Relaxed structures: Si4CGe3

Hydrostatic pressure was applied to Si4CGe3. The atoms and the lattice relaxed at each pressure.

Si4CGe3 (Amm2), relaxed in r2SCAN:
{"group": "Amm2", "cell": {"a": 3.745, "b": 7.441, "c": 10.592}, "sites": [["C", "2a", 0, 0, 0.3829], ["Ge", "2b", 0.5, 0, 0.27], ["Ge", "4e", 0.5, 0.2444, 0.6215], ["Si", "2a", 0, 0, 0.8781], ["Si", "2b", 0.5, 0, 0.7543], ["Si", "4d", 0, 0.2209, 0.4859]]}

Si4CGe3 (Amm2), relaxed in PBEsol:
{"group": "Amm2", "cell": {"a": 3.737, "b": 7.43, "c": 10.565}, "sites": [["C", "2a", 0, 0, 0.3817], ["Ge", "2b", 0.5, 0, 0.2714], ["Ge", "4e", 0.5, 0.245, 0.6213], ["Si", "2a", 0, 0, 0.8793], ["Si", "2b", 0.5, 0, 0.7546], ["Si", "4d", 0, 0.2195, 0.4851]]}

Si4CGe3 (Amm2), at 3 GPa, relaxed in r2SCAN:
{"group": "Amm2", "cell": {"a": 3.705, "b": 7.377, "c": 10.486}, "sites": [["C", "2a", 0, 0, 0.3819], ["Ge", "2b", 0.5, 0, 0.2701], ["Ge", "4e", 0.5, 0.245, 0.6216], ["Si", "2a", 0, 0, 0.879], ["Si", "2b", 0.5, 0, 0.7544], ["Si", "4d", 0, 0.2207, 0.4857]]}

Si4CGe3 (Amm2), at 3 GPa, relaxed in PBEsol:
{"group": "Amm2", "cell": {"a": 3.695, "b": 7.369, "c": 10.448}, "sites": [["C", "2a", 0, 0, 0.3802], ["Ge", "2b", 0.5, 0, 0.271], ["Ge", "4e", 0.5, 0.2452, 0.6215], ["Si", "2a", 0, 0, 0.8809], ["Si", "2b", 0.5, 0, 0.7553], ["Si", "4d", 0, 0.2187, 0.4849]]}

Si4CGe3 (Amm2), at 6 GPa, relaxed in r2SCAN:
{"group": "Amm2", "cell": {"a": 3.669, "b": 7.322, "c": 10.392}, "sites": [["C", "2a", 0, 0, 0.3809], ["Ge", "2b", 0.5, 0, 0.2701], ["Ge", "4e", 0.5, 0.2456, 0.6217], ["Si", "2a", 0, 0, 0.88], ["Si", "2b", 0.5, 0, 0.7546], ["Si", "4d", 0, 0.2203, 0.4855]]}

Si4CGe3 (Amm2), at 6 GPa, relaxed in PBEsol:
{"group": "Amm2", "cell": {"a": 3.658, "b": 7.315, "c": 10.344}, "sites": [["C", "2a", 0, 0, 0.3789], ["Ge", "2b", 0.5, 0, 0.2706], ["Ge", "4e", 0.5, 0.2454, 0.6216], ["Si", "2a", 0, 0, 0.8823], ["Si", "2b", 0.5, 0, 0.7559], ["Si", "4d", 0, 0.218, 0.4846]]}

Si4CGe3 (Amm2), at 9 GPa, relaxed in r2SCAN:
{"group": "Amm2", "cell": {"a": 3.636, "b": 7.273, "c": 10.307}, "sites": [["C", "2a", 0, 0, 0.38], ["Ge", "2b", 0.5, 0, 0.27], ["Ge", "4e", 0.5, 0.2459, 0.6219], ["Si", "2a", 0, 0, 0.8809], ["Si", "2b", 0.5, 0, 0.7548], ["Si", "4d", 0, 0.2199, 0.4852]]}

Si4CGe3 (Amm2), at 9 GPa, relaxed in PBEsol:
{"group": "Amm2", "cell": {"a": 3.625, "b": 7.267, "c": 10.251}, "sites": [["C", "2a", 0, 0, 0.3776], ["Ge", "2b", 0.5, 0, 0.27], ["Ge", "4e", 0.5, 0.2454, 0.6217], ["Si", "2a", 0, 0, 0.8839], ["Si", "2b", 0.5, 0, 0.7566], ["Si", "4d", 0, 0.2172, 0.4843]]}

Si4CGe3 (Amm2), at 12 GPa, relaxed in r2SCAN:
{"group": "Amm2", "cell": {"a": 3.606, "b": 7.229, "c": 10.229}, "sites": [["C", "2a", 0, 0, 0.3791], ["Ge", "2b", 0.5, 0, 0.2699], ["Ge", "4e", 0.5, 0.2462, 0.622], ["Si", "2a", 0, 0, 0.882], ["Si", "2b", 0.5, 0, 0.7551], ["Si", "4d", 0, 0.2193, 0.485]]}

Si4CGe3 (Amm2), at 12 GPa, relaxed in PBEsol:
{"group": "Amm2", "cell": {"a": 3.595, "b": 7.226, "c": 10.164}, "sites": [["C", "2a", 0, 0, 0.3761], ["Ge", "2b", 0.5, 0, 0.2692], ["Ge", "4e", 0.5, 0.2449, 0.6218], ["Si", "2a", 0, 0, 0.8858], ["Si", "2b", 0.5, 0, 0.7576], ["Si", "4d", 0, 0.2161, 0.4839]]}
